Relaxed structures: Hg3Zn5Se8

The amount of As in Hg3Zn5Se8 was varied, by putting it in place of one Se atom (site 5 of 8) in cells of 32 and 16 atoms. In each cell the atoms and the lattice relaxed.

As substituting for Se (site 5 of 8) in Hg3Zn5Se8 (Pm), 6.25% As, relaxed in PBE (VASP):
32
Lattice="0 -8.2828 0 7.2866 -4.1414 0.0285 -2.3749 4.1414 13.811" pbc="T T T"
Hg 0.044 -8.075 0
Hg 0.044 -4.349 0
Zn 3.613 -2.071 0.041
Se 4.759 -8.291 0.873
Se 4.759 -4.133 0.873
Se 1.286 -2.071 0.907
As 1.487 -6.212 1.033
Zn 4.847 -8.283 3.368
Zn 1.229 -6.212 3.44
Zn 4.847 -4.142 3.368
Zn 1.252 -2.071 3.383
Se 6.091 -6.212 4.146
Se 6.077 -10.353 4.169
Se 2.45 -8.295 4.203
Se 2.45 -4.129 4.203
Hg 6.088 -10.353 6.844
Hg 6.067 -6.212 6.832
Hg 2.429 -4.122 6.854
Hg 2.429 -0.02 6.854
Se 3.651 -6.212 7.963
Se 0.023 -4.136 7.981
Se 3.679 -2.071 7.987
Se 0.023 -0.006 7.981
Zn 3.652 -6.212 10.442
Zn 0.047 -4.15 10.477
Zn 3.651 -2.071 10.461
Zn 0.047 0.008 10.477
Se 4.888 -8.285 11.147
Se 4.888 -4.14 11.147
Se 1.255 -6.212 11.318
Se 1.264 -2.071 11.283
Zn 1.307 -2.071 13.784

As substituting for Se (site 5 of 8) in Hg3Zn5Se8 (Pm), 12.5% As, relaxed in PBE (VASP):
16
Lattice="0 -4.1132 0 -7.2869 0 -0.0295 2.3734 0 -13.8647" pbc="T T T"
Hg -4.814 0 -13.874
Se -0.149 0 -13.017
As -3.503 -2.057 -12.906
Zn -3.678 -2.057 -10.471
Zn -0.085 0 -10.512
Se 1.162 -2.057 -9.72
Se -2.469 0 -9.658
Hg 1.149 -2.057 -7.05
Hg -2.51 0 -6.999
Se -1.249 -2.057 -5.889
Se -4.909 0 -5.879
Zn -1.255 -2.057 -3.411
Zn -4.87 0 -3.38
Se -0.022 0 -2.696
Se -3.642 -2.057 -2.563
Zn -3.634 -2.057 -0.046
